Relaxed structures: LuWO4

In LuWO4, one W atom in 4 was replaced by Nb, Ta or Re. All runs used one cell of 24 atoms, in which the atoms and the lattice relaxed.

LuWO4 (P2/c), relaxed in HSE06:
{"group": "P2/c", "cell": {"a": 5.052, "b": 5.547, "c": 5.129, "beta": 97.71}, "sites": [["Lu", "2e", 0, 0.2259, 0.75], ["O", "4g", 0.2368, 0.0951, 0.1188], ["O", "4g", 0.2809, 0.4245, 0.515], ["W", "2f", 0.5, 0.311, 0.25]]}

Nb substituting for W in LuWO4 (P2/c), 1 in 4, relaxed in r2SCAN:
24
Lattice="4.4135 0 5.1283 -5.0504 5.4557 0.0138 -5.0504 -5.4557 0.0138" pbc="T T T"
O -3.665 -2.333 0.035
O -3.684 3.096 0.041
O -6.37 -3.115 0.056
O -8.951 0.458 0.572
O -3.892 0.495 0.58
W -2.7 -3.78 1.296
Lu -5.21 -1.281 1.299
Lu -0.159 -1.263 1.286
W -2.669 1.676 1.289
O -6.527 0.495 2.018
O -1.468 0.458 2.027
O -4.049 -3.115 2.542
O -1.685 -2.359 2.543
O -3.964 2.338 2.621
O -1.704 3.122 2.55
O -4.222 -0.471 3.109
O 0.815 -0.477 3.146
Nb -3.003 -1.651 3.864
Lu -5.516 1.266 3.869
Lu -0.49 1.266 3.858
W -3.003 3.786 3.864
O -1.784 -0.471 4.618
O 3.281 -0.477 4.554
O -2.042 2.338 5.106

Nb substituting for W in LuWO4 (P2/c), 1 in 4, relaxed in PBEsol:
24
Lattice="4.3859 0 5.1017 -5.0328 5.4354 0.0258 -5.0328 -5.4354 0.0258" pbc="T T T"
O -6.35 -3.097 0.061
O -3.65 -2.328 0.052
O -3.674 3.076 0.057
O -8.922 0.452 0.594
O -3.876 0.479 0.591
W -2.697 -3.757 1.299
Lu -5.194 -1.27 1.308
Lu -0.162 -1.259 1.282
W -2.659 1.678 1.291
O -6.513 0.479 2.024
O -1.467 0.452 2.022
O -1.682 -2.359 2.532
O -1.706 3.107 2.537
O -4.039 -3.097 2.555
O -3.957 2.332 2.627
O -4.23 -0.462 3.12
O 0.805 -0.466 3.13
Nb -3.002 -1.649 3.858
Lu -5.513 1.259 3.864
Lu -0.49 1.259 3.853
W -3.002 3.766 3.858
O 3.258 -0.466 4.535
O -1.773 -0.462 4.596
O -2.046 2.332 5.09

Nb substituting for W in LuWO4 (P2/c), 1 in 4, relaxed in HSE06:
24
Lattice="4.426 0 5.1357 -5.053 5.4912 0.0038 -5.053 -5.4912 0.0038" pbc="T T T"
O -6.379 -3.146 0.023
O -3.649 -2.335 0.058
O -3.667 3.139 0.051
O -8.958 0.485 0.562
O -3.906 0.537 0.589
W -2.696 -3.789 1.3
Lu -5.21 -1.282 1.289
Lu -0.157 -1.238 1.285
W -2.671 1.702 1.274
O -6.513 0.537 1.988
O -1.461 0.485 2.016
O -1.699 -2.353 2.523
O -1.717 3.156 2.516
O -4.04 -3.146 2.555
O -3.936 2.337 2.644
O -4.199 -0.511 3.102
O 0.814 -0.51 3.17
Lu -0.494 1.255 3.846
Nb -2.997 -1.68 3.857
Lu -5.5 1.255 3.867
W -2.997 3.785 3.857
O 3.299 -0.51 4.535
O -1.795 -0.511 4.611
O -2.058 2.337 5.069

Ta substituting for W in LuWO4 (P2/c), 1 in 4, relaxed in r2SCAN:
24
Lattice="4.413 0 5.1188 -5.0524 5.4733 0.0161 -5.0524 -5.4733 0.0161" pbc="T T T"
O -6.381 -3.127 0.033
O -3.665 -2.337 0.048
O -3.682 3.125 0.055
O -8.964 0.465 0.592
O -3.905 0.508 0.584
W -2.699 -3.79 1.292
Lu -5.212 -1.272 1.3
Lu -0.16 -1.257 1.284
W -2.674 1.683 1.291
O -6.519 0.508 2.016
O -1.461 0.465 2.008
O -1.69 -2.348 2.528
O -1.707 3.136 2.536
O -4.044 -3.127 2.567
O -3.963 2.341 2.629
O -4.207 -0.483 3.105
O 0.806 -0.483 3.152
Lu -0.508 1.257 3.849
Ta -3.006 -1.693 3.859
Lu -5.503 1.257 3.869
W -3.006 3.799 3.859
O 3.288 -0.483 4.535
O -1.804 -0.483 4.613
O -2.048 2.341 5.089

Ta substituting for W in LuWO4 (P2/c), 1 in 4, relaxed in PBEsol:
24
Lattice="4.3863 0 5.0957 -5.034 5.4527 0.0265 -5.034 -5.4527 0.0265" pbc="T T T"
O -6.355 -3.112 0.04
O -3.648 -2.329 0.065
O -3.67 3.105 0.069
O -8.932 0.456 0.608
O -3.889 0.494 0.593
W -2.697 -3.767 1.292
Lu -5.196 -1.261 1.307
Lu -0.162 -1.253 1.281
W -2.661 1.686 1.295
O -6.503 0.494 2.021
O -1.46 0.456 2.006
O -1.688 -2.348 2.519
O -1.71 3.124 2.523
O -4.037 -3.112 2.575
O -3.954 2.336 2.635
O -4.212 -0.474 3.114
O 0.794 -0.472 3.138
Lu -0.507 1.249 3.846
Ta -3.003 -1.69 3.855
Lu -5.498 1.249 3.864
W -3.003 3.781 3.855
O 3.268 -0.472 4.519
O -1.793 -0.474 4.595
O -2.051 2.336 5.075

Ta substituting for W in LuWO4 (P2/c), 1 in 4, relaxed in HSE06:
24
Lattice="4.4296 0 5.1308 -5.0545 5.5199 0.0016 -5.0545 -5.5199 0.0016" pbc="T T T"
O -3.647 -2.34 0.074
O -3.667 3.173 0.077
O -8.969 0.499 0.574
O -3.912 0.553 0.592
W -2.691 -3.803 1.292
Lu -5.211 -1.268 1.285
Lu -0.156 -1.228 1.283
W -2.676 1.717 1.275
O -1.453 0.499 1.995
O -6.51 0.553 1.978
O -1.7 -2.347 2.49
O -1.72 3.18 2.494
O -4.026 -3.171 2.583
O -3.929 2.338 2.657
O -4.199 -0.52 3.098
O 0.809 -0.521 3.177
Lu -0.505 1.24 3.84
Ta -2.996 -1.722 3.85
Lu -5.487 1.24 3.86
W -2.996 3.802 3.85
O 3.308 -0.521 4.52
O -1.793 -0.52 4.603
O -2.063 2.338 5.043
O -1.966 -3.171 5.117

Re substituting for W in LuWO4 (P2/c), 1 in 4, spin-polarized, relaxed in r2SCAN:
24
Lattice="4.4047 0 5.1699 -5.0276 5.5124 0.003 -5.0276 -5.5124 0.003" pbc="T T T"
O -3.636 -2.327 0.054
O -3.617 3.233 0.209
O -8.922 0.548 0.615
O -3.857 0.545 0.558
W -2.656 -3.768 1.306
Lu -5.183 -1.253 1.296
Lu -0.156 -1.221 1.293
W -2.683 1.744 1.284
O -6.509 0.545 2.034
O -1.444 0.548 1.978
O -1.722 -2.279 2.38
O -1.703 3.186 2.536
O -3.996 -3.202 2.634
O -3.952 2.33 2.679
O -4.226 -0.513 3.11
O 0.837 -0.534 3.169
Re -2.981 -1.797 3.881
Lu -5.424 1.175 3.888
Lu -0.538 1.175 3.875
W -2.981 3.787 3.881
O 3.257 -0.534 4.587
O -1.736 -0.513 4.652
O -1.966 -3.202 5.128
O -2.01 2.33 5.084

Re substituting for W in LuWO4 (P2/c), 1 in 4, spin-polarized, relaxed in PBEsol:
24
Lattice="4.3622 0 5.1312 -5.0064 5.4692 0.0262 -5.0064 -5.4692 0.0262" pbc="T T T"
O -3.632 -2.328 0.066
O -3.598 3.181 0.179
O -3.856 0.517 0.581
O -8.895 0.52 0.653
W -2.656 -3.74 1.303
Lu -5.167 -1.236 1.316
Lu -0.161 -1.235 1.289
W -2.672 1.729 1.301
O -1.44 0.52 1.978
O -6.479 0.517 2.05
O -1.731 -2.288 2.425
O -1.697 3.141 2.539
O -3.967 -3.17 2.656
O -3.959 2.331 2.668
O -4.218 -0.489 3.133
O 0.802 -0.511 3.153
Re -2.986 -1.767 3.881
Lu -5.438 1.19 3.896
Lu -0.534 1.19 3.866
W -2.986 3.764 3.881
O -1.755 -0.489 4.629
O 3.238 -0.511 4.557
O -2.006 -3.17 5.107
O -2.014 2.331 5.094
